Relaxed structures: CsKNa2Te2

In CsKNa2Te2, every Na atom was replaced by Li, Rb or Ag. Each began in the structure of CsKNa2Te2, and the atoms and the lattice relaxed within its symmetry.

CsKNa2Te2 (P-3m1), relaxed in PBEsol+D3(BJ) (Quantum ESPRESSO):
{"group": "P-3m1", "cell": {"a": 5.255, "c": 8.403}, "sites": [["Cs", "1a", 0, 0, 0], ["K", "1b", 0, 0, 0.5], ["Na", "2d", "1/3", "2/3", 0.3286], ["Te", "2d", "1/3", "2/3", 0.7196]]}

CsKNa2Te2 (P-3m1), relaxed in TM (VASP):
{"group": "P-3m1", "cell": {"a": 5.37, "c": 8.775}, "sites": [["Cs", "1a", 0, 0, 0], ["K", "1b", 0, 0, 0.5], ["Na", "2d", "1/3", "2/3", 0.3393], ["Te", "2d", "1/3", "2/3", 0.7128]]}

CsKLi2Te2 (P-3m1), relaxed in PBEsol+D3(BJ) (Quantum ESPRESSO):
{"group": "P-3m1", "cell": {"a": 4.902, "c": 8.618}, "sites": [["Cs", "1a", 0, 0, 0], ["K", "1b", 0, 0, 0.5], ["Li", "2d", "1/3", "2/3", 0.349], ["Te", "2d", "1/3", "2/3", 0.7078]]}

CsKLi2Te2 (P-3m1), relaxed in TM (VASP):
{"group": "P-3m1", "cell": {"a": 5.01, "c": 8.916}, "sites": [["Cs", "1a", 0, 0, 0], ["K", "1b", 0, 0, 0.5], ["Li", "2d", "1/3", "2/3", 0.3516], ["Te", "2d", "1/3", "2/3", 0.7035]]}

CsKRb2Te2 (P-3m1), unstable to distortion according to a learned potential, relaxed in PBEsol+D3(BJ) (Quantum ESPRESSO):
{"group": "P-3m1", "cell": {"a": 5.906, "c": 7.527}, "sites": [["Cs", "1a", 0, 0, 0], ["K", "1b", 0, 0, 0.5], ["Rb", "2d", "1/3", "2/3", 0.2498], ["Te", "2d", "1/3", "2/3", 0.7389]]}

CsKRb2Te2 (P-3m1), unstable to distortion according to a learned potential, relaxed in TM (VASP):
{"group": "P-3m1", "cell": {"a": 6.062, "c": 7.803}, "sites": [["Cs", "1a", 0, 0, 0], ["K", "1b", 0, 0, 0.5], ["Rb", "2d", "1/3", "2/3", 0.2524], ["Te", "2d", "1/3", "2/3", 0.7385]]}

CsKAg2Te2 (P-3m1), relaxed in PBEsol (our DFT code):
{"group": "P-3m1", "cell": {"a": 4.744, "c": 10.261}, "sites": [["Ag", "2d", "1/3", "2/3", 0.2718], ["Cs", "1a", 0, 0, 0], ["K", "1b", 0, 0, 0.5], ["Te", "2d", "1/3", "2/3", 0.7321]]}

CsKAg2Te2 (P-3m1), relaxed in PBEsol+D3(BJ) (Quantum ESPRESSO):
{"group": "P-3m1", "cell": {"a": 4.72, "c": 9.591}, "sites": [["Ag", "2d", "1/3", "2/3", 0.2785], ["Cs", "1a", 0, 0, 0], ["K", "1b", 0, 0, 0.5], ["Te", "2d", "1/3", "2/3", 0.7287]]}

CsKAg2Te2 (P-3m1), relaxed in TM (VASP):
{"group": "P-3m1", "cell": {"a": 4.788, "c": 9.973}, "sites": [["Ag", "2d", "1/3", "2/3", 0.2767], ["Cs", "1a", 0, 0, 0], ["K", "1b", 0, 0, 0.5], ["Te", "2d", "1/3", "2/3", 0.7273]]}

CsKAg2Te2 (P-3m1), held on the lattice of CsKNa2Te2, relaxed in PBEsol (our DFT code):
{"group": "P-3m1", "cell": {"a": 5.344, "c": 8.819}, "sites": [["Ag", "2d", "1/3", "2/3", 0.3594], ["Cs", "1a", 0, 0, 0], ["K", "1b", 0, 0, 0.5], ["Te", "2d", "1/3", "2/3", 0.6926]]}

CsKAg2Te2 (P-3m1), held on the lattice of CsKNa2Te2, relaxed in PBEsol+D3(BJ) (Quantum ESPRESSO):
{"group": "P-3m1", "cell": {"a": 5.255, "c": 8.404}, "sites": [["Ag", "2d", "1/3", "2/3", 0.3471], ["Cs", "1a", 0, 0, 0], ["K", "1b", 0, 0, 0.5], ["Te", "2d", "1/3", "2/3", 0.7012]]}

CsKAg2Te2 (P-3m1), held on the lattice of CsKNa2Te2, relaxed in r2SCAN (our DFT code):
{"group": "P-3m1", "cell": {"a": 5.384, "c": 9.021}, "sites": [["Ag", "2d", "1/3", "2/3", 0.3604], ["Cs", "1a", 0, 0, 0], ["K", "1b", 0, 0, 0.5], ["Te", "2d", "1/3", "2/3", 0.6954]]}

CsKAg2Te2 (P-3m1), held on the lattice of CsKNa2Te2, relaxed in TM (VASP):
{"group": "P-3m1", "cell": {"a": 5.37, "c": 8.746}, "sites": [["Ag", "2d", "1/3", "2/3", 0.3624], ["Cs", "1a", 0, 0, 0], ["K", "1b", 0, 0, 0.5], ["Te", "2d", "1/3", "2/3", 0.6974]]}
